Relaxed structures: RuCoNiSi6

In RuCoNiSi6, every Ni atom was replaced by V, Pd, Ir or Pt. Each began in the structure of RuCoNiSi6, and the atoms and the lattice relaxed within its symmetry.

RuCoPdSi6 (I4mm), unstable to distortion according to a learned potential, relaxed in PBE (VASP):
{"group": "I4mm", "cell": {"a": 3.836, "c": 17.973}, "sites": [["Co", "2a", 0, 0, 0.9995], ["Pd", "2a", 0, 0, 0.3387], ["Ru", "2a", 0, 0, 0.6622], ["Si", "4b", 0, 0.5, 0.0755], ["Si", "4b", 0, 0.5, 0.246], ["Si", "4b", 0, 0.5, 0.4283]]}

RuCoIrSi6 (I4mm), unstable to distortion according to a learned potential, relaxed in PBE (VASP):
{"group": "I4mm", "cell": {"a": 3.829, "c": 17.828}, "sites": [["Co", "2a", 0, 0, 0.9998], ["Ir", "2a", 0, 0, 0.3378], ["Ru", "2a", 0, 0, 0.6633], ["Si", "4b", 0, 0.5, 0.0742], ["Si", "4b", 0, 0.5, 0.249], ["Si", "4b", 0, 0.5, 0.4262]]}

RuCoPtSi6 (I4mm), unstable to distortion according to a learned potential, relaxed in PBE (VASP):
{"group": "I4mm", "cell": {"a": 3.859, "c": 17.794}, "sites": [["Co", "2a", 0, 0, 0.9995], ["Pt", "2a", 0, 0, 0.3386], ["Ru", "2a", 0, 0, 0.6627], ["Si", "4b", 0, 0.5, 0.0755], ["Si", "4b", 0, 0.5, 0.2463], ["Si", "4b", 0, 0.5, 0.4278]]}
